Relaxed structures: SiGe

Biaxial strain was applied to SiGe in the (001) plane. Positive strain is tensile. The atoms and the rest of the lattice relaxed, so that the only stress is the imposed one.

SiGe (I-4m2), -0.8% biaxial strain in the (001) plane, relaxed in PBEsol (VASP):
{"group": "I-4m2", "cell": {"a": 3.891, "c": 16.718}, "sites": [["Ge", "2d", 0, 0.5, 0.75], ["Ge", "4e", 0, 0, 0.3367], ["Si", "2a", 0, 0, 0], ["Si", "4f", 0, 0.5, 0.0802]]}

SiGe (I-4m2), -1.6% biaxial strain in the (001) plane, relaxed in PBEsol (VASP):
{"group": "I-4m2", "cell": {"a": 3.86, "c": 16.82}, "sites": [["Ge", "2d", 0, 0.5, 0.75], ["Ge", "4e", 0, 0, 0.3366], ["Si", "2a", 0, 0, 0], ["Si", "4f", 0, 0.5, 0.0802]]}

SiGe (I-4m2), -2.4% biaxial strain in the (001) plane, relaxed in PBEsol (VASP):
{"group": "I-4m2", "cell": {"a": 3.829, "c": 16.922}, "sites": [["Ge", "2d", 0, 0.5, 0.75], ["Ge", "4e", 0, 0, 0.3366], ["Si", "2a", 0, 0, 0], ["Si", "4f", 0, 0.5, 0.0803]]}

SiGe (I-4m2), -2.4% biaxial strain in the (001) plane, other dimensions held, relaxed in PBEsol (VASP):
{"group": "I-4m2", "cell": {"a": 3.829, "c": 16.615}, "sites": [["Ge", "2d", 0, 0.5, 0.75], ["Ge", "4e", 0, 0, 0.3366], ["Si", "2a", 0, 0, 0], ["Si", "4f", 0, 0.5, 0.0802]]}
